Relaxed structures from a DFT study of interstitial Si in Y2O3 (Ia-3)

They can include metastable forms and reference structures, such as a clean host or a free molecule. Learned potentials proposed many of the starting structures, and made any amorphous part.

A periodic cell (O48SiY32, charge +2), relaxed in r2SCAN:
81
Lattice="0 0 -10.6087 0 10.6087 0 10.6087 0 0" pbc="T T T"
Y 5.289 5.298 -10.601
Y 7.865 7.509 -10.587
Y 5.382 10.606 -10.589
Y 2.697 3.065 -10.475
Si 0.989 0.988 -9.623
O 4 1.424 -9.604
O 6.826 3.943 -9.58
O 1.484 6.841 -9.531
O 8.995 9.124 -9.523
O 9.899 1.226 -9.441
O 1.163 9.894 -9.391
O 1.012 3.998 -9.192
O 6.295 6.779 -9.207
O 4.203 9.175 -9.204
O 6.841 1.087 -9.129
O 3.928 4.281 -9.077
O 9.242 6.355 -9.094
Y 5.385 2.68 -8.299
Y 10.56 7.952 -8.276
Y 3.066 0.141 -7.917
Y 7.626 5.314 -7.93
Y 2.314 5.387 -7.934
Y 8.336 10.584 -7.921
Y 5.293 7.979 -7.604
Y 0.14 2.697 -7.549
O 9.266 4.263 -6.805
O 3.936 6.383 -6.775
O 6.705 9.59 -6.812
O 4.28 1.537 -6.684
O 6.38 3.84 -6.677
O 1.034 6.83 -6.673
O 1.424 1.01 -6.615
O 9.592 9.135 -6.636
O 9.173 1.411 -6.411
O 3.81 9.266 -6.35
O 1.537 3.929 -6.333
O 6.8 6.71 -6.344
Y 5.3 0.013 -5.323
Y 7.978 3.012 -5.321
Y 0.014 5.292 -5.318
Y 5.318 5.32 -5.295
Y 2.683 7.626 -5.3
Y 7.949 8.297 -5.3
Y 10.604 0.027 -5.233
Y 2.679 2.315 -5.227
O 6.78 1.408 -4.316
O 9.114 6.658 -4.293
O 1.52 9.242 -4.26
O 3.839 3.937 -4.233
O 6.324 9.114 -3.956
O 9.59 3.804 -3.909
O 4.269 6.803 -3.905
O 3.943 1.034 -3.786
O 1.085 1.485 -3.771
O 6.71 4.271 -3.813
O 1.407 6.297 -3.835
O 9.238 9.559 -3.711
Y 0.027 7.866 -3.105
Y 5.314 2.685 -2.989
Y 7.51 0.028 -2.747
Y 8.297 5.316 -2.667
Y 2.341 10.559 -2.666
Y 3.011 5.293 -2.636
Y 10.581 2.695 -2.277
Y 5.316 7.949 -2.317
O 9.123 1.092 -1.612
O 6.657 6.321 -1.501
O 1.094 8.998 -1.492
O 3.98 9.594 -1.48
O 6.356 1.523 -1.372
O 1.41 4.202 -1.442
O 9.558 6.903 -1.376
O 4.263 3.809 -1.349
O 6.902 9.238 -1.056
O 9.133 3.98 -1.021
O 3.803 6.706 -1.025
O 1.222 1.166 -0.716
Y 10.057 10.053 -0.559
Y 7.95 2.341 -0.052
Y 0.026 5.38 -0.009
Y 2.695 8.336 -0.033

A periodic cell (O48SiY32, charge +4), relaxed in r2SCAN:
81
Lattice="0 0 -10.6087 0 10.6087 0 10.6087 0 0" pbc="T T T"
Y 7.905 2.296 -10.604
Y 2.727 3.028 -10.603
Y -0.001 5.371 -10.59
Y 0.023 10.561 -10.59
O 3.831 1.397 -9.592
O 6.801 3.928 -9.593
O 1.524 6.721 -9.594
O 9.104 9.212 -9.594
O 6.344 6.81 -9.26
O 4.285 9.124 -9.259
O 6.683 1.023 -9.147
O 9.513 1.444 -9.126
O 1.12 3.883 -9.125
O 3.95 4.299 -9.146
O 9.243 6.365 -9.106
O 1.386 9.569 -9.103
Y 5.317 2.662 -8.362
Y 0.009 7.966 -8.351
Y 2.408 5.453 -8.097
Y 8.227 10.482 -8.094
Y 7.594 5.328 -8.001
Y 3.038 10.607 -7.997
Y 0.011 2.664 -7.764
Y 5.315 7.968 -7.64
O 1.433 1.089 -6.808
O 9.196 4.234 -6.81
O 3.937 6.364 -6.801
O 6.695 9.571 -6.801
O 4.364 1.469 -6.723
O 6.268 3.86 -6.723
O 1.074 6.781 -6.738
O 9.556 9.148 -6.735
O 6.823 6.701 -6.365
O 3.806 9.231 -6.363
O 9.59 1.721 -5.764
O 1.034 3.596 -5.757
Y 2.904 2.266 -5.358
Y 7.723 3.057 -5.358
Y 10.488 5.572 -5.399
Y 0.143 10.359 -5.4
Y 5.313 5.381 -5.306
Y 2.702 7.613 -5.297
Y 7.926 8.317 -5.295
Y 5.316 10.553 -5.307
Si 0.007 2.656 -4.883
O 6.789 1.38 -4.322
O 3.838 3.945 -4.324
O 9.057 6.679 -4.216
O 1.571 9.251 -4.218
O 0.913 1.663 -3.952
O 9.708 3.65 -3.953
O 1.327 6.36 -3.864
O 4.252 6.81 -3.927
O 6.376 9.124 -3.926
O 9.304 9.569 -3.864
O 3.888 1.061 -3.827
O 6.739 4.262 -3.829
Y 5.314 2.662 -2.982
Y 0.011 7.965 -2.942
Y 7.657 0.007 -2.671
Y 2.974 5.316 -2.67
Y 8.277 5.335 -2.589
Y 2.35 10.597 -2.589
Y 5.314 7.965 -2.322
Y 0.011 2.66 -1.997
O 6.699 6.35 -1.526
O 3.929 9.582 -1.524
O 9.24 1.033 -1.412
O 6.368 1.5 -1.418
O 4.261 3.824 -1.417
O 1.389 4.289 -1.412
O 9.57 6.796 -1.367
O 1.059 9.134 -1.367
O 3.815 6.688 -1.067
O 6.814 9.245 -1.071
O 1.507 1.382 -1.002
O 9.126 3.941 -1.004
Y 5.31 0.005 -0.041
Y 5.32 5.319 -0.041
Y 7.932 7.617 -0.024
Y 2.696 8.318 -0.021

A periodic cell (O48SiY32), relaxed in r2SCAN:
81
Lattice="0 0 -10.6087 0 10.6087 0 10.6087 0 0" pbc="T T T"
Y 7.937 2.263 -10.554
Y 2.704 3.02 -10.551
Y 0.006 5.346 -10.529
Y 0.007 10.566 -10.544
O 3.845 1.376 -9.56
O 6.803 3.915 -9.568
O 1.486 6.731 -9.589
O 9.135 9.19 -9.581
O 6.358 6.782 -9.266
O 4.279 9.096 -9.269
O 9.587 1.477 -9.197
O 1.048 3.811 -9.222
O 6.669 1.003 -9.137
O 3.988 4.272 -9.143
O 9.23 6.371 -9.084
O 1.406 9.548 -9.098
Y 5.343 2.645 -8.329
Y 0.013 7.958 -8.298
Y 7.629 5.291 -7.966
Y 2.414 5.387 -8.048
Y 8.254 10.544 -7.991
Y 3.034 10.589 -7.97
Y 5.331 7.949 -7.645
Y 0.038 2.639 -7.529
O 1.451 0.995 -6.783
O 9.25 4.28 -6.778
O 3.984 6.376 -6.801
O 6.673 9.529 -6.777
O 4.357 1.473 -6.715
O 6.353 3.804 -6.696
O 1.1 6.832 -6.69
O 9.535 9.041 -6.692
O 1.73 4.03 -6.56
O 8.962 1.255 -6.435
O 6.832 6.672 -6.384
O 3.838 9.226 -6.368
Y 2.818 2.449 -5.466
Y 7.93 2.923 -5.364
Y 0.148 5.349 -5.389
Y 10.557 10.544 -5.382
Y 5.371 5.333 -5.298
Y 2.707 7.638 -5.299
Y 7.955 8.248 -5.295
Y 5.301 10.573 -5.29
Si 0.274 2.74 -4.464
O 6.774 1.345 -4.26
O 3.944 3.942 -4.313
O 9.164 6.564 -4.282
O 1.501 9.253 -4.287
O 3.81 1.088 -3.863
O 4.277 6.782 -3.928
O 6.343 9.091 -3.921
O 6.737 4.24 -3.822
O 1.412 6.392 -3.835
O 9.204 9.473 -3.826
O 9.467 3.49 -3.746
O 0.45 1.233 -3.617
Y 5.319 2.639 -3.016
Y 0.009 7.937 -3.004
Y 2.949 5.215 -2.706
Y 8.32 5.267 -2.628
Y 2.265 10.599 -2.647
Y 7.648 10.596 -2.647
Y 5.296 7.933 -2.315
Y 0.022 2.671 -1.864
O 6.709 6.328 -1.535
O 3.907 9.571 -1.544
O 9.192 0.982 -1.355
O 6.348 1.481 -1.391
O 4.27 3.787 -1.407
O 9.569 6.787 -1.385
O 1.039 9.108 -1.385
O 1.414 4.336 -1.333
O 3.811 6.657 -1.061
O 6.795 9.216 -1.051
O 1.551 1.354 -0.943
O 9.083 3.956 -0.918
Y 5.331 5.292 -0.052
Y 7.962 7.602 -0.019
Y 2.665 8.293 -0.035
Y 5.293 10.604 -0.042

A periodic cell (O48SiY32, charge -2), relaxed in r2SCAN:
81
Lattice="0 0 -10.6087 0 10.6087 0 10.6087 0 0" pbc="T T T"
Y 2.672 3.008 -10.558
Y 7.954 7.616 -10.605
Y 0.034 10.571 -10.562
Y 7.932 2.289 -10.544
Y 10.588 5.357 -10.54
O 3.826 1.369 -9.556
O 1.472 6.722 -9.593
O 9.163 9.19 -9.601
O 6.783 3.917 -9.532
O 9.588 1.484 -9.244
O 1.022 3.818 -9.244
O 6.344 6.786 -9.232
O 4.286 9.095 -9.243
O 6.649 1.025 -9.132
O 3.965 4.259 -9.134
O 9.213 6.378 -9.073
O 1.415 9.529 -9.1
Y 5.314 2.646 -8.279
Y 0.015 7.95 -8.269
Y 2.375 5.363 -8.022
Y 8.249 10.537 -8.028
Y 7.615 5.289 -7.924
Y 3.02 10.592 -7.944
Y 0.011 2.647 -7.554
Y 5.316 7.944 -7.605
O 1.38 1.006 -6.904
O 9.25 4.293 -6.823
O 3.974 6.349 -6.806
O 6.667 9.531 -6.807
O 4.302 1.459 -6.692
O 6.354 3.796 -6.67
O 1.091 6.805 -6.693
O 9.532 9.076 -6.709
O 8.902 1.289 -6.564
O 1.736 3.99 -6.571
O 6.811 6.671 -6.339
O 3.825 9.214 -6.337
Y 2.676 2.366 -5.355
Y 10.516 0.043 -5.349
Y 8.037 2.921 -5.287
Y 0.129 5.196 -5.296
Y 5.333 5.282 -5.29
Y 2.664 7.592 -5.297
Y 7.976 8.281 -5.301
Y 5.323 10.602 -5.289
O 6.797 1.367 -4.255
Si 0.082 2.589 -4.336
O 3.872 3.913 -4.266
O 9.155 6.725 -4.268
O 1.491 9.131 -4.259
O 1.343 1.171 -4.112
O 9.398 4.03 -3.888
O 4.276 6.775 -3.914
O 6.371 9.105 -3.915
O 4.019 1.008 -3.773
O 6.659 4.277 -3.78
O 1.41 6.333 -3.805
O 9.235 9.54 -3.817
Y 5.328 2.643 -2.999
Y 0.019 7.942 -3.025
Y 7.684 0.041 -2.668
Y 2.963 5.232 -2.669
Y 8.279 5.369 -2.659
Y 2.343 10.546 -2.685
Y 5.31 7.949 -2.316
Y 10.567 2.702 -1.86
O 6.662 6.378 -1.479
O 3.954 9.532 -1.492
O 6.36 1.496 -1.367
O 4.265 3.782 -1.37
O 9.556 6.828 -1.36
O 1.068 9.1 -1.372
O 9.204 0.986 -1.344
O 1.404 4.349 -1.34
O 1.55 1.349 -1.007
O 3.811 6.654 -1.039
O 6.817 9.242 -1.041
O 9.005 4.012 -0.929
Y 5.321 5.29 -0.02
Y 2.667 8.288 -0.015
Y 5.302 10.605 -0.028

A periodic cell (O48SiY32, charge -1, atomic moments summing to 0.7 μB), relaxed in r2SCAN:
81
Lattice="0 0 -10.6087 0 10.6087 0 10.6087 0 0" pbc="T T T"
Y 7.945 2.282 -10.563
Y 2.688 3.003 -10.564
Y 10.608 5.338 -10.563
Y 0.028 10.557 -10.567
O 1.476 6.715 -9.596
O 9.161 9.179 -9.597
O 3.826 1.37 -9.544
O 6.806 3.914 -9.546
O 9.602 1.477 -9.261
O 1.033 3.807 -9.26
O 6.357 6.785 -9.231
O 4.279 9.107 -9.231
O 6.659 1.025 -9.137
O 3.975 4.259 -9.137
O 9.229 6.354 -9.085
O 1.408 9.542 -9.089
Y 5.318 2.642 -8.285
Y 0.015 7.947 -8.277
Y 2.389 5.361 -8.026
Y 8.246 10.533 -8.027
Y 7.626 5.288 -7.932
Y 3.01 10.601 -7.931
Y 0.012 2.643 -7.582
Y 5.316 7.945 -7.613
O 1.374 1.009 -6.8
O 9.262 4.279 -6.794
O 3.97 6.361 -6.797
O 6.667 9.528 -6.8
O 4.289 1.48 -6.68
O 6.347 3.803 -6.678
O 1.097 6.813 -6.69
O 9.539 9.079 -6.692
O 8.899 1.304 -6.582
O 1.735 3.979 -6.582
O 6.812 6.667 -6.341
O 3.826 9.225 -6.339
Y 10.505 0.021 -5.328
Y 2.678 2.37 -5.324
Y 7.966 2.915 -5.322
Y 0.132 5.264 -5.323
Y 5.325 5.293 -5.293
Y 2.673 7.616 -5.298
Y 7.964 8.276 -5.299
Y 5.316 10.6 -5.295
Si 0.021 2.641 -4.444
O 6.787 1.362 -4.254
O 3.852 3.922 -4.255
O 9.153 6.69 -4.274
O 1.484 9.201 -4.274
O 1.194 1.332 -3.882
O 9.447 3.945 -3.863
O 4.277 6.788 -3.913
O 6.359 9.104 -3.914
O 3.966 1.022 -3.798
O 6.675 4.263 -3.798
O 1.412 6.356 -3.806
O 9.225 9.538 -3.808
Y 5.319 2.643 -2.998
Y 0.014 7.948 -3.016
Y 7.651 0.016 -2.655
Y 2.985 5.266 -2.655
Y 8.291 5.348 -2.655
Y 2.344 10.549 -2.656
Y 5.318 7.946 -2.304
Y 0.009 2.647 -1.942
O 6.682 6.356 -1.489
O 3.953 9.537 -1.489
O 9.222 0.985 -1.391
O 6.358 1.49 -1.375
O 4.276 3.793 -1.375
O 1.41 4.305 -1.39
O 9.563 6.808 -1.374
O 1.073 9.087 -1.376
O 1.553 1.337 -0.975
O 9.079 3.951 -0.969
O 3.821 6.662 -1.032
O 6.813 9.232 -1.032
Y 5.332 5.289 -0.014
Y 7.963 7.604 0.001
Y 2.672 8.29 0.001
Y 5.301 10.605 -0.014

A periodic cell (O48SiY32, charge +1, atomic moments summing to 0.5 μB), relaxed in r2SCAN:
81
Lattice="0 0 -10.6087 0 10.6087 0 10.6087 0 0" pbc="T T T"
Y 2.704 3.01 -10.575
Y 0.009 5.34 -10.556
Y 7.921 2.261 -10.544
Y 10.607 10.546 -10.541
O 3.835 1.374 -9.562
O 6.803 3.917 -9.564
O 1.48 6.727 -9.607
O 9.115 9.199 -9.556
O 1.049 3.806 -9.255
O 6.365 6.782 -9.255
O 4.275 9.105 -9.254
O 9.588 1.479 -9.189
O 3.978 4.266 -9.156
O 6.677 1.006 -9.118
O 9.235 6.351 -9.092
O 1.396 9.556 -9.084
Y 5.333 2.648 -8.339
Y 0.006 7.949 -8.316
Y 2.42 5.393 -8.063
Y 7.631 5.29 -7.966
Y 3.028 10.59 -7.963
Y 8.274 10.571 -7.956
Y 0.051 2.65 -7.576
Y 5.335 7.957 -7.639
O 3.987 6.375 -6.803
O 6.683 9.542 -6.765
O 1.445 1.028 -6.729
O 4.363 1.469 -6.723
O 6.33 3.809 -6.699
O 9.255 4.252 -6.749
O 1.104 6.854 -6.708
O 9.533 9.03 -6.693
O 1.724 4.038 -6.574
O 9.058 1.283 -6.355
O 6.833 6.67 -6.378
O 3.831 9.228 -6.363
Y 2.857 2.46 -5.491
Y 7.862 2.923 -5.376
Y 0.132 5.398 -5.43
Y 10.593 10.447 -5.389
Y 5.36 5.344 -5.295
Y 2.715 7.626 -5.304
Y 7.945 8.248 -5.283
Y 5.293 10.568 -5.285
Si 0.238 2.726 -4.516
O 6.759 1.345 -4.257
O 3.91 3.959 -4.29
O 9.161 6.565 -4.283
O 1.516 9.233 -4.263
O 3.8 1.103 -3.864
O 4.281 6.795 -3.923
O 6.345 9.095 -3.915
O 9.511 3.477 -3.78
O 6.74 4.23 -3.83
O 1.408 6.358 -3.846
O 9.225 9.475 -3.821
O 0.495 1.292 -3.672
Y 5.307 2.639 -3.004
Y 0.011 7.919 -2.991
Y 2.982 5.266 -2.673
Y 8.304 5.281 -2.628
Y 2.285 10.589 -2.635
Y 7.641 10.589 -2.647
Y 5.305 7.942 -2.306
Y 10.587 2.63 -1.848
O 6.709 6.328 -1.531
O 3.913 9.576 -1.534
O 9.186 0.975 -1.351
O 6.346 1.481 -1.386
O 4.273 3.8 -1.403
O 1.396 4.297 -1.403
O 9.565 6.78 -1.384
O 1.041 9.101 -1.377
O 1.53 1.343 -0.959
O 3.816 6.671 -1.049
O 6.796 9.217 -1.046
O 9.073 3.943 -0.946
Y 5.334 5.296 -0.04
Y 7.961 7.605 -0.014
Y 2.668 8.301 -0.021
Y 5.3 10.601 -0.026

A periodic cell (O48SiY32, charge +3, atomic moments summing to 0.5 μB), relaxed in r2SCAN:
81
Lattice="0 0 -10.6087 0 10.6087 0 10.6087 0 0" pbc="T T T"
Y 7.897 2.299 -10.571
Y 0.015 5.379 -10.584
Y 0.033 10.566 -10.571
O 3.819 1.405 -9.604
O 6.788 3.933 -9.587
O 1.522 6.717 -9.595
O 9.108 9.22 -9.581
O 3.964 4.347 -9.255
O 6.357 6.818 -9.274
O 4.29 9.131 -9.267
O 1.082 3.879 -9.194
O 6.672 1.032 -9.127
O 9.534 1.457 -9.091
O 9.242 6.37 -9.11
O 1.394 9.563 -9.097
Y 5.243 2.703 -8.335
Y 0.03 7.944 -8.348
Y 2.483 5.377 -8.066
Y 8.233 10.502 -8.075
Y 7.598 5.327 -8.002
Y 3.051 10.607 -7.992
Y 0.073 2.685 -7.735
Y 5.336 7.984 -7.65
O 1.442 1.063 -6.788
O 9.2 4.238 -6.81
O 3.956 6.421 -6.836
O 6.711 9.569 -6.787
O 4.419 1.39 -6.736
O 6.283 3.86 -6.737
O 1.081 6.765 -6.731
O 9.562 9.135 -6.732
O 6.822 6.695 -6.369
O 3.811 9.225 -6.364
O 9.565 1.692 -5.753
O 0.963 3.559 -5.662
Y 2.925 2.374 -5.482
Y 7.712 3.053 -5.364
Y 10.506 5.547 -5.399
Y 0.152 10.347 -5.4
Y 5.265 5.351 -5.349
Y 2.706 7.61 -5.31
Y 7.928 8.306 -5.293
Y 5.302 10.551 -5.29
Si 10.561 2.605 -4.82
O 6.791 1.376 -4.312
O 3.844 3.955 -4.261
O 9.071 6.665 -4.224
O 1.578 9.239 -4.218
O 3.872 1.088 -3.867
O 0.855 1.611 -3.899
O 9.637 3.601 -3.906
O 1.331 6.362 -3.864
O 4.258 6.815 -3.943
O 6.392 9.12 -3.916
O 9.305 9.559 -3.854
O 6.725 4.27 -3.845
Y 5.299 2.658 -2.998
Y 0.019 7.962 -2.94
Y 7.661 0.014 -2.665
Y 2.977 5.322 -2.674
Y 2.35 0.01 -2.614
Y 8.279 5.325 -2.601
Y 5.312 7.976 -2.33
Y 10.604 2.659 -1.962
O 6.713 6.374 -1.55
O 3.929 9.599 -1.534
O 9.232 1.025 -1.378
O 6.37 1.51 -1.41
O 4.268 3.828 -1.429
O 1.384 4.295 -1.438
O 9.566 6.801 -1.377
O 1.059 9.144 -1.366
O 3.825 6.702 -1.081
O 6.814 9.255 -1.066
O 1.507 1.38 -0.999
O 9.107 3.947 -0.989
Y 5.345 5.325 -0.077
Y 5.308 0.021 -0.037
Y 2.721 3.039 -0.012
Y 7.944 7.627 -0.03
Y 2.694 8.313 -0.023

A periodic cell (O48SiY32, charge +2), relaxed in r2SCAN:
81
Lattice="0 0 -10.6087 0 10.6087 0 10.6087 0 0" pbc="T T T"
Y 10.586 0.05 -10.607
Y 7.903 7.648 -10.606
O 1.428 6.735 -9.687
O 3.787 1.401 -9.593
O 6.771 3.924 -9.587
O 9.091 9.264 -9.584
O 1.02 3.846 -9.273
O 6.309 6.761 -9.256
O 4.269 9.107 -9.278
O 9.548 1.548 -9.239
O 3.913 4.296 -9.231
O 1.363 9.569 -9.152
O 6.652 1.07 -9.141
O 9.209 6.373 -9.133
Y 5.28 2.677 -8.299
Y 10.582 7.981 -8.333
Y 2.267 5.346 -8.249
Y 8.284 0.037 -8.001
Y 7.642 5.28 -8.009
Y 3.005 10.551 -8.035
Y 0.004 2.648 -7.663
Y 5.357 8.011 -7.685
O 1.359 0.99 -6.864
O 6.67 9.555 -6.877
O 9.345 4.3 -6.787
O 4.295 1.348 -6.747
O 6.426 3.828 -6.677
O 1.072 6.779 -6.715
O 9.55 9.127 -6.718
O 1.869 3.821 -6.496
O 3.728 5.747 -6.515
O 9.123 1.406 -6.404
O 6.786 6.72 -6.436
O 3.816 9.071 -6.402
Y 2.67 1.959 -5.37
Si 2.758 4.812 -5.449
Y 10.551 0.008 -5.336
Y 8.015 2.979 -5.32
Y 7.958 8.337 -5.344
Y 5.336 10.547 -5.333
Y 5.591 5.376 -5.22
Y 10.559 5.448 -5.204
Y 2.548 7.665 -5.199
O 3.875 3.817 -4.66
O 6.786 1.361 -4.316
O 9.026 6.717 -4.266
O 1.455 9.319 -4.282
O 1.014 1.499 -3.96
O 6.334 9.081 -3.963
O 9.584 3.87 -3.942
O 4.246 6.756 -3.936
O 9.153 9.643 -3.888
O 3.94 0.986 -3.839
O 6.711 4.212 -3.768
O 1.216 6.642 -3.537
Y 5.306 2.615 -3.039
Y 10.461 8.111 -2.894
Y 7.58 0.017 -2.672
Y 2.268 0.022 -2.642
Y 8.29 5.323 -2.624
Y 2.846 5.439 -2.601
Y 10.577 2.66 -2.339
Y 5.282 7.975 -2.322
O 9.197 1.047 -1.512
O 4.185 3.843 -1.539
O 1.32 4.274 -1.514
O 6.653 6.372 -1.534
O 3.9 9.59 -1.526
O 6.307 1.524 -1.422
O 9.477 6.839 -1.361
O 1.005 9.204 -1.374
O 1.46 1.412 -1.069
O 9.077 3.932 -1.061
O 6.763 9.255 -1.066
O 3.785 6.708 -1.042
Y 2.643 2.999 -0.082
Y 5.312 5.285 -0.09
Y 10.53 5.328 -0.058
Y 2.621 8.351 -0.062
Y 5.28 0.033 -0.035
Y 7.927 2.318 -0.028

A periodic cell (O48SiY32, charge +1, atomic moments summing to 0.7 μB), relaxed in r2SCAN:
81
Lattice="0 0 -10.6087 0 10.6087 0 10.6087 0 0" pbc="T T T"
Y 0.004 5.287 -10.566
Y 5.317 5.306 -10.597
Y 2.663 8.288 -10.581
Y 0.011 10.606 -10.597
Y 5.322 10.603 -10.592
Y 2.692 2.994 -10.521
O 6.814 3.939 -9.586
O 1.498 6.674 -9.553
O 9.086 9.262 -9.593
O 3.846 1.378 -9.522
O 6.322 6.838 -9.25
O 9.598 1.517 -9.215
O 9.207 6.338 -9.194
O 4.25 9.132 -9.209
O 6.707 1.065 -9.124
O 1.091 3.823 -9.088
O 3.947 4.282 -9.076
O 1.377 9.594 -9.102
Y 5.336 2.652 -8.279
Y 10.538 7.99 -8.349
Y 8.306 0.029 -7.964
Y 2.324 5.361 -7.956
Y 7.566 5.386 -7.982
Y 2.998 0.015 -7.934
Y 10.592 2.628 -7.581
Y 5.287 7.972 -7.608
O 9.141 4.199 -6.92
O 3.938 6.322 -6.774
O 1.119 6.932 -6.776
O 6.665 9.601 -6.831
O 1.423 1.124 -6.735
O 6.363 3.818 -6.666
O 9.587 9.205 -6.71
O 4.28 1.502 -6.646
O 9.143 1.379 -6.315
O 6.723 6.717 -6.328
O 3.801 9.225 -6.317
O 1.281 4.117 -6.02
Y 10.082 5.846 -5.835
Y 7.957 2.99 -5.356
Y 7.934 8.358 -5.378
Y 5.351 5.315 -5.277
Y 2.689 7.59 -5.324
Y 0.029 10.573 -5.305
Y 5.321 10.606 -5.297
Y 2.711 2.245 -5.158
O 6.838 1.371 -4.274
O 3.996 3.872 -4.268
Si 0.996 4.319 -4.315
O 8.995 6.785 -4.187
O 1.493 9.095 -4.217
O 9.9 4.04 -4.117
O 1.197 6.026 -4.035
O 1.04 1.318 -3.863
O 4.191 6.744 -3.884
O 6.331 9.111 -3.93
O 3.95 1.012 -3.764
O 6.83 4.224 -3.814
O 9.251 9.561 -3.807
Y 5.395 2.625 -2.985
Y 10.563 7.969 -2.981
Y 3.073 5.167 -2.598
Y 8.332 5.336 -2.618
Y 2.323 10.528 -2.615
Y 7.637 10.589 -2.644
Y 5.3 7.944 -2.309
Y 0.152 2.607 -2.236
O 9.271 1.036 -1.494
O 6.701 6.328 -1.505
O 3.939 9.533 -1.458
O 6.393 1.469 -1.37
O 4.303 3.772 -1.357
O 9.6 6.784 -1.367
O 1.034 9.087 -1.36
O 1.444 4.277 -1.313
O 9.181 3.893 -1.12
O 6.791 9.219 -1.057
O 1.545 1.366 -1.004
O 3.814 6.656 -1.026
Y 7.981 2.319 -0.008
Y 7.95 7.62 -0.018

A periodic cell (O48SiY32, charge -1, atomic moments summing to 0.6 μB), relaxed in r2SCAN:
81
Lattice="0 0 -10.6087 0 10.6087 0 10.6087 0 0" pbc="T T T"
O 9.018 9.181 -9.67
O 3.927 1.375 -9.615
O 6.757 3.939 -9.629
O 1.468 6.716 -9.589
O 9.384 1.683 -9.362
O 1.032 3.82 -9.293
O 6.335 6.76 -9.271
O 4.271 9.054 -9.254
O 6.677 1.013 -9.16
O 3.907 4.232 -9.16
O 9.196 6.264 -9.191
Y 5.343 2.657 -8.362
Y 10.52 7.866 -8.249
Si 0.897 10.472 -8.195
Y 2.277 5.263 -7.999
Y 7.603 5.268 -7.998
Y 8.377 10.579 -8.009
Y 3.414 10.563 -7.876
Y 10.566 2.63 -7.718
Y 5.372 7.906 -7.61
O 1.53 9.241 -7.121
O 1.507 1.081 -6.926
O 3.899 6.334 -6.874
O 9.217 4.228 -6.847
O 6.711 9.57 -6.835
O 6.353 3.8 -6.727
O 0.96 6.598 -6.74
O 9.383 8.907 -6.664
O 4.386 1.523 -6.649
O 9.15 1.341 -6.354
O 1.488 3.851 -6.393
O 6.783 6.626 -6.371
O 4.075 9.158 -6.231
Y 2.55 7.704 -5.515
Y 7.965 2.961 -5.353
Y 0.06 10.424 -5.443
Y 2.661 2.28 -5.339
Y 0.004 5.229 -5.328
Y 5.249 5.286 -5.349
Y 7.917 8.221 -5.282
Y 5.417 10.599 -5.276
O 3.78 3.901 -4.298
O 9.115 6.626 -4.275
O 6.851 1.376 -4.247
O 1.505 9.181 -4.202
O 1.039 1.427 -4.026
O 9.533 3.766 -3.966
O 4.24 6.783 -3.989
O 6.652 4.245 -3.868
O 1.368 6.329 -3.881
O 6.364 9.103 -3.912
O 9.265 9.517 -3.85
O 3.938 1.026 -3.826
Y 5.293 2.641 -3.03
Y 0.01 7.915 -3.011
Y 2.974 5.307 -2.721
Y 8.271 5.274 -2.703
Y 2.3 10.589 -2.686
Y 7.647 10.572 -2.684
Y 10.605 2.621 -2.39
Y 5.263 7.932 -2.37
O 9.213 1.056 -1.563
O 1.372 4.233 -1.555
O 6.629 6.31 -1.556
O 3.912 9.539 -1.516
O 6.309 1.437 -1.447
O 4.242 3.789 -1.415
O 9.545 6.767 -1.428
O 1.022 9.107 -1.347
O 1.467 1.371 -1.141
O 9.112 3.927 -1.12
O 3.751 6.686 -1.077
O 6.788 9.185 -1.107
Y 7.883 2.352 -0.105
Y -0.001 5.288 -0.066
Y 7.934 7.561 -0.055
Y 5.342 10.577 -0.058
Y 10.532 0.051 -0.04
Y 2.633 2.916 -0.013
Y 5.248 5.298 -0.04
Y 2.64 8.291 -0.036

A periodic cell (O48SiY32, charge -2), relaxed in r2SCAN:
81
Lattice="0 0 -10.6087 0 10.6087 0 10.6087 0 0" pbc="T T T"
Y 0.126 0.211 -10.479
Y 8.092 2.412 -10.544
O 3.958 1.419 -9.675
Si 0.404 3.195 -9.698
O 6.767 3.975 -9.586
O 1.447 6.678 -9.635
O 9.114 9.244 -9.593
O 6.322 6.846 -9.27
O 4.233 9.178 -9.271
O 3.886 4.274 -9.193
O 9.183 6.407 -9.202
O 6.667 1.052 -9.109
O 1.307 1.816 -9.11
O 1.377 9.502 -9.112
O 9.387 1.354 -9.043
Y 5.303 2.675 -8.361
Y 10.571 7.957 -8.356
Y 2.861 0.195 -8.083
Y 2.212 5.259 -8.07
Y 7.652 5.303 -8.006
Y 8.225 10.532 -7.961
Y 5.221 7.988 -7.669
Y 10.515 2.465 -7.304
O 3.851 6.344 -6.907
O 1.001 6.76 -6.756
O 6.595 9.534 -6.805
O 4.214 1.553 -6.727
O 6.318 3.83 -6.732
O 9.155 4.26 -6.719
O 9.514 9.062 -6.679
O 1.375 0.883 -6.571
O 1.456 3.879 -6.389
O 6.756 6.687 -6.395
O 3.749 9.275 -6.408
O 8.982 1.277 -6.22
Y 5.243 0.015 -5.363
Y 5.239 5.312 -5.415
Y 2.602 7.637 -5.411
Y 2.615 2.287 -5.276
Y 7.887 3.021 -5.3
Y 10.587 5.303 -5.32
Y 7.895 8.298 -5.32
Y 10.546 10.547 -5.225
O 6.741 1.395 -4.271
O 3.789 3.943 -4.32
O 9.117 6.712 -4.341
O 1.452 9.198 -4.288
O 9.523 3.818 -3.974
O 4.254 6.865 -4.037
O 6.312 9.17 -3.957
O 0.967 1.496 -3.926
O 6.606 4.303 -3.899
O 1.376 6.4 -3.898
O 3.909 1.058 -3.837
O 9.175 9.527 -3.768
Y 5.306 2.67 -3.027
Y 10.603 7.968 -3.007
Y 8.192 5.375 -2.768
Y 3.014 5.366 -2.737
Y 2.302 10.572 -2.707
Y 7.614 0.063 -2.637
Y 5.271 8.008 -2.364
Y 10.592 2.71 -2.27
O 1.367 4.385 -1.769
O 4.324 3.911 -1.478
O 6.623 6.414 -1.55
O 9.473 6.875 -1.466
O 3.929 9.587 -1.525
O 9.244 1.063 -1.443
O 6.365 1.551 -1.393
O 1.038 9.134 -1.381
O 8.884 4.051 -1.266
O 1.628 1.36 -1.242
O 3.793 6.73 -1.092
O 6.79 9.263 -1.104
Y 2.769 2.93 -0.18
Y 10.523 5.378 -0.185
Y 5.349 0.034 -0.024
Y 5.293 5.353 -0.037
Y 7.933 7.673 -0.041
Y 2.632 8.324 -0.025
